Relaxed structures: InGaSSe

Biaxial strain was applied to InGaSSe in the (0001) plane. Positive strain is tensile. Indices refer to the conventional cell of the ordered crystal (R3m). The atoms and the rest of the lattice relaxed, so that the only stress is the imposed one.

InGaSSe (R3m), -1.6% biaxial strain in the (0001) plane, relaxed in PBE+D3(BJ) (VASP):
{"group": "R3m", "cell": {"a": 3.759, "c": 24.236}, "sites": [["Ga", "3a", 0, 0, 0.0012], ["In", "3a", 0, 0, 0.1094], ["S", "3a", 0, 0, 0.8281], ["Se", "3a", 0, 0, 0.619]]}

InGaSSe (R3m), -0.8% biaxial strain in the (0001) plane, relaxed in PBE+D3(BJ) (VASP):
{"group": "R3m", "cell": {"a": 3.789, "c": 24.116}, "sites": [["Ga", "3a", 0, 0, 0.0009], ["In", "3a", 0, 0, 0.1097], ["S", "3a", 0, 0, 0.828], ["Se", "3a", 0, 0, 0.6191]]}

InGaSSe (R3m), +0.8% biaxial strain in the (0001) plane, relaxed in PBE+D3(BJ) (VASP):
{"group": "R3m", "cell": {"a": 3.85, "c": 23.865}, "sites": [["Ga", "3a", 0, 0, 0.9996], ["In", "3a", 0, 0, 0.8896], ["S", "3a", 0, 0, 0.1723], ["Se", "3a", 0, 0, 0.3808]]}

InGaSSe (R3m), +1.6% biaxial strain in the (0001) plane, relaxed in PBE+D3(BJ) (VASP):
{"group": "R3m", "cell": {"a": 3.881, "c": 23.733}, "sites": [["Ga", "3a", 0, 0, 0.9999], ["In", "3a", 0, 0, 0.8892], ["S", "3a", 0, 0, 0.1724], ["Se", "3a", 0, 0, 0.3808]]}

InGaSSe (R3m), +1.6% biaxial strain in the (0001) plane, other dimensions held, relaxed in PBE+D3(BJ) (VASP):
{"group": "R3m", "cell": {"a": 3.881, "c": 23.994}, "sites": [["Ga", "3a", 0, 0, 0.9994], ["In", "3a", 0, 0, 0.8897], ["S", "3a", 0, 0, 0.1733], ["Se", "3a", 0, 0, 0.3799]]}
